Crystal record: BiNiO3 (P-1)

The starting structure is Materials Project mp-1105718.

VASP relaxed the atoms and the lattice in PBE+U, with PBE PAW potentials (O, Ni_pv, Bi), a 520 eV cutoff, Gaussian smearing of 0.05 eV, U = 6.2 eV on Ni d and 4×4×3 k-points along the computed cell's own vectors. r2SCAN was run once at that geometry, with no U, from the same starting spins. The spins are collinear and spin–orbit coupling is left out, so no moment has an orbital part. An atom's moment is the part within a sphere round it, so the atoms' moments needn't add up to the cell's. In a test, such moments on V to Ni lay typically 0.2 to 0.4 μB from measured ordered moments. In a test, a search of spin orders like the one below ended with antiparallel spins for three in four known antiferromagnets, and with parallel ones for seven in eight ferromagnets.

Computing times, on virtual CPUs of a shared Intel Xeon server
Method | k-points | Work | Runs | Total CPU time
PBE+U (VASP) | 4×4×3 | 1 cell of 20 atoms, relaxed | 12 | 8.9 h
r2SCAN (VASP) | 4×4×3 | 1 cell of 20 atoms, fixed geometry | 1 | 72 min
A total includes any relaxation, mostly from another method's geometry, and further runs for band edges, spin states, other properties or references, whose cells and meshes can differ.

The PBE+U formation energy is against the pure elements, each relaxed by the same method but with no U on Ni. It includes the fitted corrections of Wang et al. (2021) that the Materials Project uses: −0.687 eV for each O and −2.541 eV for each Ni. In a test on known compounds, such values lay typically 0.05 eV per atom from measured enthalpies, and over 0.18 in one case of ten. It doesn't show whether the crystal is stable against other compounds.

Property | Method and value
Net spin moment of the 20-atom cell | PBE+U gives 0.00 μB, r2SCAN gives 0.01 μB
Formation energy | PBE+U gives −1.368 eV/atom
Volume | PBE+U gives 12.26 Å³ per atom

In PBE+U the state given has antiparallel spins that cancel, and a gap at the computed k-points. Its spins started with sizes of 1 μB on Ni. The crystal was first relaxed from a start with parallel spins, and two other patterns of signs were then tried at that geometry. The lower lay 38 meV per atom of Ni below the first state, so it was relaxed in its turn and is the one given. The first had parallel spins, with a net moment of 8.00 μB for this cell. An order that wasn't tried may lie lower. The relaxation kept the symmetry of the atoms and their starting spins. Any distortions of under 0.02 Å were then averaged out.

The crystal is triclinic (P-1). Its 20-atom cell in extended XYZ format, in Å:
20
Lattice="5.4571 -0.0015 -0.004 -0.1907 5.7224 0.0063 -0.0555 -0.2982 7.849" pbc="T T T"
O 0.635 2.861 5.88
O 4.576 2.561 1.972
O 3.126 5.215 1.896
O 2.085 0.208 5.956
O 0.751 4.73 0.24
O 4.46 0.692 7.612
O 3.569 3.543 7.157
O 1.641 1.88 0.694
O 4.218 1.121 4.608
O 0.993 4.301 3.244
O 1.696 1.648 3.592
O 3.515 3.774 4.26
Ni 2.729 -0.001 -0.002
Ni -0.095 2.861 0.003
Ni 2.701 -0.15 3.923
Ni -0.123 2.712 3.928
Bi 5.176 5.154 6.051
Bi 0.035 0.269 1.8
Bi 2.547 3.127 2.198
Bi 2.664 2.295 5.654

Spin moments in μB, in the same order of atoms:
PBE+U: 0.00 0.00 0.00 0.00 0.00 0.00 0.00 0.00 0.00 0.00 0.00 0.00 1.76 −1.76 −1.75 1.75 0.00 0.00 0.00 0.00
r2SCAN: 0.00 0.00 0.01 0.01 0.00 0.00 0.01 0.01 0.00 0.00 0.00 0.00 −1.60 1.60 1.60 −1.60 0.00 0.00 0.00 0.00

The measured ordered moment of Ni is 1.76 μB at 5 K (Carlsson et al., 2008; it includes the orbital moment), while PBE+U gives 1.76 μB.